Relaxed structures: V2O5

A uniaxial stress strained V2O5 along [100]. Positive strain is tensile. The atoms and the rest of the lattice relaxed, so that the only stress is the imposed one.

V2O5 (P21/m), relaxed in LDA (VASP):
{"group": "P2_1/m", "cell": {"a": 6.182, "b": 3.539, "c": 6.921, "beta": 90.03}, "sites": [["O", "2e", 0.0385, 0.75, 0.1953], ["O", "2e", 0.1421, 0.25, 0.4687], ["O", "2e", 0.2577, 0.75, 0.6976], ["O", "2e", 0.3259, 0.25, 0.0044], ["O", "2e", 0.4453, 0.75, 0.3262], ["V", "2e", 0.1935, 0.75, 0.4027], ["V", "2e", 0.2596, 0.25, 0.7835]]}

V2O5 (P21/m), -1.2% uniaxial strain along [100], relaxed in r2SCAN+D3(BJ) (our DFT code):
{"group": "P2_1/m", "cell": {"a": 6.192, "b": 3.544, "c": 7.108, "beta": 90.29}, "sites": [["O", "2e", 0.0399, 0.75, 0.2007], ["O", "2e", 0.1454, 0.25, 0.469], ["O", "2e", 0.2598, 0.75, 0.697], ["O", "2e", 0.3229, 0.25, 0.9939], ["O", "2e", 0.4417, 0.75, 0.3272], ["V", "2e", 0.1943, 0.75, 0.4025], ["V", "2e", 0.2588, 0.25, 0.7814]]}

V2O5 (P21/m), -1.2% uniaxial strain along [100], relaxed in rVV10 (our DFT code):
{"group": "P2_1/m", "cell": {"a": 6.286, "b": 3.576, "c": 7.206, "beta": 90.07}, "sites": [["O", "2e", 0.0402, 0.75, 0.1988], ["O", "2e", 0.146, 0.25, 0.4677], ["O", "2e", 0.2604, 0.75, 0.6982], ["O", "2e", 0.3217, 0.25, 0.9966], ["O", "2e", 0.4416, 0.75, 0.3238], ["V", "2e", 0.1947, 0.75, 0.3996], ["V", "2e", 0.2585, 0.25, 0.784]]}

V2O5 (P21/m), -1.2% uniaxial strain along [100], relaxed in LDA (VASP):
{"group": "P2_1/m", "cell": {"a": 6.108, "b": 3.548, "c": 6.945, "beta": 90.08}, "sites": [["O", "2e", 0.0422, 0.75, 0.1958], ["O", "2e", 0.1421, 0.25, 0.4701], ["O", "2e", 0.2563, 0.75, 0.7001], ["O", "2e", 0.3266, 0.25, 0.0052], ["O", "2e", 0.4481, 0.75, 0.3296], ["V", "2e", 0.1935, 0.75, 0.4056], ["V", "2e", 0.259, 0.25, 0.7851]]}

V2O5 (P21/m), -1.2% uniaxial strain along [100], relaxed in HSE06+D3(BJ) (our DFT code):
{"group": "P2_1/m", "cell": {"a": 6.169, "b": 3.518, "c": 7.134, "beta": 90.09}, "sites": [["O", "2e", 0.0417, 0.75, 0.2039], ["O", "2e", 0.1469, 0.25, 0.4693], ["O", "2e", 0.2601, 0.75, 0.6947], ["O", "2e", 0.3196, 0.25, 0.9867], ["O", "2e", 0.4397, 0.75, 0.3272], ["V", "2e", 0.1948, 0.75, 0.4024], ["V", "2e", 0.2568, 0.25, 0.7778]]}

V2O5 (P21/m), +1.2% uniaxial strain along [100], relaxed in r2SCAN+D3(BJ) (our DFT code):
{"group": "P2_1/m", "cell": {"a": 6.343, "b": 3.526, "c": 7.074, "beta": 90.54}, "sites": [["O", "2e", 0.0342, 0.75, 0.2002], ["O", "2e", 0.1477, 0.25, 0.4659], ["O", "2e", 0.2624, 0.75, 0.6918], ["O", "2e", 0.3214, 0.25, 0.9919], ["O", "2e", 0.437, 0.75, 0.3211], ["V", "2e", 0.1973, 0.75, 0.3984], ["V", "2e", 0.2557, 0.25, 0.7789]]}

V2O5 (P21/m), +1.2% uniaxial strain along [100], relaxed in rVV10 (our DFT code):
{"group": "P2_1/m", "cell": {"a": 6.439, "b": 3.557, "c": 7.166, "beta": 90.4}, "sites": [["O", "2e", 0.0344, 0.75, 0.1983], ["O", "2e", 0.1488, 0.25, 0.4646], ["O", "2e", 0.2631, 0.75, 0.6929], ["O", "2e", 0.3202, 0.25, 0.9949], ["O", "2e", 0.4372, 0.75, 0.3173], ["V", "2e", 0.1982, 0.75, 0.3956], ["V", "2e", 0.2553, 0.25, 0.7815]]}

V2O5 (P21/m), +1.2% uniaxial strain along [100], relaxed in LDA (VASP):
{"group": "P2_1/m", "cell": {"a": 6.256, "b": 3.529, "c": 6.902, "beta": 90.02}, "sites": [["O", "2e", 0.0351, 0.75, 0.1951], ["O", "2e", 0.1425, 0.25, 0.4672], ["O", "2e", 0.2591, 0.75, 0.6949], ["O", "2e", 0.3251, 0.25, 0.0035], ["O", "2e", 0.4428, 0.75, 0.323], ["V", "2e", 0.194, 0.75, 0.4001], ["V", "2e", 0.2597, 0.25, 0.782]]}

V2O5 (P21/m), +1.2% uniaxial strain along [100], relaxed in HSE06+D3(BJ) (our DFT code):
{"group": "P2_1/m", "cell": {"a": 6.319, "b": 3.503, "c": 7.086, "beta": 90.52}, "sites": [["O", "2e", 0.036, 0.75, 0.2031], ["O", "2e", 0.1503, 0.25, 0.466], ["O", "2e", 0.2626, 0.75, 0.6898], ["O", "2e", 0.3183, 0.25, 0.9856], ["O", "2e", 0.4353, 0.75, 0.3209], ["V", "2e", 0.199, 0.75, 0.399], ["V", "2e", 0.2523, 0.25, 0.7759]]}

V2O5 (P21/m), +2.4% uniaxial strain along [100], relaxed in r2SCAN+D3(BJ) (our DFT code) (doubtful):
{"group": "P2_1/m", "cell": {"a": 6.418, "b": 3.518, "c": 7.059, "beta": 90.76}, "sites": [["O", "2e", 0.0323, 0.75, 0.2002], ["O", "2e", 0.1498, 0.25, 0.4644], ["O", "2e", 0.2632, 0.75, 0.6895], ["O", "2e", 0.3203, 0.25, 0.9909], ["O", "2e", 0.4355, 0.75, 0.3186], ["V", "2e", 0.1999, 0.75, 0.397], ["V", "2e", 0.2523, 0.25, 0.7779]]}

V2O5 (P21/m), +2.4% uniaxial strain along [100], relaxed in rVV10 (our DFT code):
{"group": "P2_1/m", "cell": {"a": 6.516, "b": 3.549, "c": 7.148, "beta": 90.67}, "sites": [["O", "2e", 0.0325, 0.75, 0.1983], ["O", "2e", 0.1512, 0.25, 0.4629], ["O", "2e", 0.2639, 0.75, 0.6906], ["O", "2e", 0.3191, 0.25, 0.9941], ["O", "2e", 0.4357, 0.75, 0.3148], ["V", "2e", 0.2011, 0.75, 0.3942], ["V", "2e", 0.2518, 0.25, 0.7805]]}

V2O5 (P21/m), +2.4% uniaxial strain along [100], relaxed in LDA (VASP):
{"group": "P2_1/m", "cell": {"a": 6.33, "b": 3.52, "c": 6.886, "beta": 90.05}, "sites": [["O", "2e", 0.032, 0.75, 0.1951], ["O", "2e", 0.1434, 0.25, 0.4656], ["O", "2e", 0.2606, 0.75, 0.6922], ["O", "2e", 0.324, 0.25, 0.0025], ["O", "2e", 0.4406, 0.75, 0.3198], ["V", "2e", 0.1951, 0.75, 0.3976], ["V", "2e", 0.259, 0.25, 0.7806]]}

V2O5 (P21/m), +2.4% uniaxial strain along [100], relaxed in HSE06+D3(BJ) (our DFT code):
{"group": "P2_1/m", "cell": {"a": 6.394, "b": 3.497, "c": 7.064, "beta": 90.87}, "sites": [["O", "2e", 0.0341, 0.75, 0.2027], ["O", "2e", 0.1529, 0.25, 0.4644], ["O", "2e", 0.2631, 0.75, 0.6878], ["O", "2e", 0.3174, 0.25, 0.9851], ["O", "2e", 0.4338, 0.75, 0.3188], ["V", "2e", 0.2021, 0.75, 0.398], ["V", "2e", 0.248, 0.25, 0.7754]]}

V2O5 (P21/m), +2.4% uniaxial strain along [100], other dimensions held, relaxed in r2SCAN+D3(BJ) (our DFT code):
{"group": "P2_1/m", "cell": {"a": 6.418, "b": 3.535, "c": 7.088, "beta": 90.38}, "sites": [["O", "2e", 0.0336, 0.75, 0.2023], ["O", "2e", 0.1503, 0.25, 0.4642], ["O", "2e", 0.2618, 0.75, 0.6886], ["O", "2e", 0.3179, 0.25, 0.9879], ["O", "2e", 0.4361, 0.75, 0.3197], ["V", "2e", 0.2001, 0.75, 0.3982], ["V", "2e", 0.2512, 0.25, 0.7758]]}

V2O5 (P21/m), +2.4% uniaxial strain along [100], other dimensions held, relaxed in rVV10 (our DFT code):
{"group": "P2_1/m", "cell": {"a": 6.515, "b": 3.567, "c": 7.185, "beta": 90.2}, "sites": [["O", "2e", 0.034, 0.75, 0.2008], ["O", "2e", 0.1516, 0.25, 0.4629], ["O", "2e", 0.2625, 0.75, 0.6896], ["O", "2e", 0.3162, 0.25, 0.9906], ["O", "2e", 0.4364, 0.75, 0.3158], ["V", "2e", 0.201, 0.75, 0.3954], ["V", "2e", 0.2508, 0.25, 0.7782]]}

V2O5 (P21/m), +2.4% uniaxial strain along [100], other dimensions held, relaxed in LDA (VASP):
{"group": "P2_1/m", "cell": {"a": 6.33, "b": 3.538, "c": 6.924, "beta": 90.04}, "sites": [["O", "2e", 0.0321, 0.75, 0.1979], ["O", "2e", 0.1442, 0.25, 0.4656], ["O", "2e", 0.2601, 0.75, 0.6917], ["O", "2e", 0.3232, 0.25, 0.9993], ["O", "2e", 0.4406, 0.75, 0.3211], ["V", "2e", 0.1952, 0.75, 0.3992], ["V", "2e", 0.259, 0.25, 0.7784]]}

V2O5 (P21/m), +2.4% uniaxial strain along [100], other dimensions held, relaxed in HSE06+D3(BJ) (our DFT code):
{"group": "P2_1/m", "cell": {"a": 6.394, "b": 3.511, "c": 7.108, "beta": 90.28}, "sites": [["O", "2e", 0.0361, 0.75, 0.2052], ["O", "2e", 0.1532, 0.25, 0.4644], ["O", "2e", 0.2615, 0.75, 0.6865], ["O", "2e", 0.314, 0.25, 0.9813], ["O", "2e", 0.4346, 0.75, 0.3197], ["V", "2e", 0.2021, 0.75, 0.399], ["V", "2e", 0.2466, 0.25, 0.773]]}
